Sr3CaMg4O8 (Pm)

This crystal was modelled from SrZnO2 (Pnma) by replacing 25% of the Sr by Ca in an ordered pattern, then replacing Zn by Mg.

VASP relaxed the cell in r2SCAN, with PBE PAW potentials (O, Mg, Ca_sv, Sr_sv), a 520 eV cutoff, Gaussian smearing of 0.1 eV. That geometry also served for the hybrid HSE06 (VASP). A copy was also relaxed with PBEsol (VASP).

Computing times, on virtual CPUs of a shared Intel Xeon server
Method | k-points | One run
r2SCAN (VASP) | 6×10×3 | 4.6 min on 16 CPUs
PBEsol (VASP) | 6×10×3 | 2.2 min on 6 CPUs
HSE06 (VASP) | 3×6×2 | 19 min on 16 CPUs
One run is the wall time to compute the 16-atom cell from scratch, at fixed geometry with those k-points, plus any analysis of its bands, orbitals and charges, which differs between methods.

The crystal is monoclinic, Pm (No. 6), with a = 5.662 Å, b = 3.375 Å, c = 10.794 Å, β = 90.1°. Its sites are O 1b (0.647, 1/2, 0.7488), 1a (0.361, 0, 0.2558), 1a (0.848, 0, 0.2527), 1b (0.146, 1/2, 0.7493), 1b (0.705, 1/2, 0.0246), 1a (0.296, 0, 0.9788), 1a (0.793, 0, 0.5185), 1b (0.211, 1/2, 0.4746); Mg 1b (0.908, 1/2, 0.6066), 1a (0.088, 0, 0.3921), 1a (0.591, 0, 0.1110), 1b (0.411, 1/2, 0.8911); Ca 1b (0.593, 1/2, 0.3558); Sr 1a (0.401, 0, 0.6370), 1a (0.900, 0, 0.8599), 1b (0.100, 1/2, 0.1435).

Property | Method and value
Band gap (eV) | r2SCAN gives 3.80, HSE06 gives 4.70, PBEsol gives 3.03
Formation energy (eV/atom) | r2SCAN gives −2.953, PBEsol gives −2.766
Volume per atom (Å³) | r2SCAN gives 12.89, PBEsol gives 12.79
Harmonic-mean electron mass (m_e) | r2SCAN gives 0.395, PBEsol gives 0.364

In r2SCAN the gap is direct; the valence edge is mainly O p; the conduction edge is mainly O s and Mg s.